Tetragonal BaLuMn2O5 from first principles

The starting structure is that of BaYMn2O5 (P4/nmm), with Y replaced by Lu.

VASP relaxed the atoms and the lattice in PBE+U, with PBE PAW potentials (O, Mn_pv, Ba_sv_GW, Lu_3), a 520 eV cutoff, Gaussian smearing of 0.05 eV, U = 3.9 eV on Mn d and 4×4×3 k-points along the computed cell's own vectors. r2SCAN was run once at that geometry, with no U, from the same starting spins. The spins are collinear and spin–orbit coupling is left out, so no moment has an orbital part. An atom's moment is the part within a sphere round it, so the atoms' moments needn't add up to the cell's. In a test, such moments on V to Ni lay typically 0.2 to 0.4 μB from measured ordered moments. In a test, a search of spin orders like the one below ended with antiparallel spins for three in four known antiferromagnets, and with parallel ones for seven in eight ferromagnets.

Computing times, on virtual CPUs of a shared server
Method | k-points | Work | Runs | Total CPU time
PBE+U (VASP) | 4×4×3 | 1 cell of 18 atoms, relaxed | 8 | 2.4 h
r2SCAN (VASP) | 4×4×3 | 1 cell of 18 atoms, fixed geometry | 1 | 37 min
A total includes any relaxation, mostly from another method's geometry, and further runs for band edges, spin states, other properties or references, whose cells and meshes can differ.

A machine-learned potential finds that the relaxed structure, once disturbed, distorts and gains about 12 meV per atom or more. With the Lu_3 pseudopotential, Lu's bonds to O and F come out up to about 1% shorter than in all-electron runs with the same functional, and volumes up to 4% smaller. In a metal, r2SCAN tends to overstate moments. The PBE+U formation energy is against the pure elements, each relaxed by the same method but with no U on Mn. It includes the fitted corrections of Wang et al. (2021) that the Materials Project uses: −0.687 eV for each O and −1.668 eV for each Mn. In a test on known compounds, such values lay typically 0.05 eV per atom from measured enthalpies, and over 0.18 in one case of ten. It doesn't show whether the crystal is stable against other compounds.

The crystal is tetragonal (P4/nmm). Its 18-atom cell in JSON:
{"lattice_angstrom": [[5.565, 0.0, 0.0], [0.0, 5.565, 0.0], [0.0, 0.0, 7.7064]], "species": ["O", "O", "O", "O", "O", "O", "O", "O", "O", "O", "Mn", "Mn", "Mn", "Mn", "Ba", "Ba", "Lu", "Lu"], "fractional": [[0.0, 0.5, 0.9953], [0.5, 0.0, 0.0047], [0.2452, 0.7452, 0.6763], [0.7548, 0.2548, 0.6763], [0.7548, 0.7452, 0.6763], [0.2452, 0.2548, 0.6763], [0.7452, 0.2452, 0.3237], [0.2548, 0.7548, 0.3237], [0.7452, 0.7548, 0.3237], [0.2548, 0.2452, 0.3237], [0.5, 0.0, 0.2773], [0.0, 0.5, 0.7227], [0.0, 0.5, 0.2633], [0.5, 0.0, 0.7367], [0.0, 0.0, 0.0], [0.5, 0.5, 0.0], [0.0, 0.0, 0.5], [0.5, 0.5, 0.5]]}

Spin moments in μB, in the same order of atoms:
PBE+U: −0.02 0.02 0.00 0.00 0.00 0.00 0.00 0.00 0.00 0.00 3.98 −3.98 4.38 −4.38 0.00 0.00 0.00 0.00
r2SCAN: −0.01 0.01 −0.04 −0.04 −0.04 −0.04 0.04 0.04 0.04 0.04 3.82 −3.82 4.21 −4.21 0.00 0.00 0.00 0.00

Property | Method and value
Net spin moment of the 18-atom cell | PBE+U gives 0.00 μB, r2SCAN gives 0.00 μB
Formation energy | PBE+U gives −2.825 eV/atom
Volume | PBE+U gives 13.26 Å³ per atom

In PBE+U the state given has antiparallel spins that cancel, and no gap or one of under 0.1 eV. Its spins started with sizes of 5 μB on Mn. The crystal was first relaxed from a start with parallel spins, and two other patterns of signs were then tried at that geometry. The lower lay 46 meV per atom of Mn below the first state, so it was relaxed in its turn and is the one given. The first had parallel spins, with a net moment of 18.00 μB for this cell. An order that wasn't tried may lie lower. The relaxation kept the symmetry of the atoms and their starting spins. Any distortions of under 0.02 Å were then averaged out.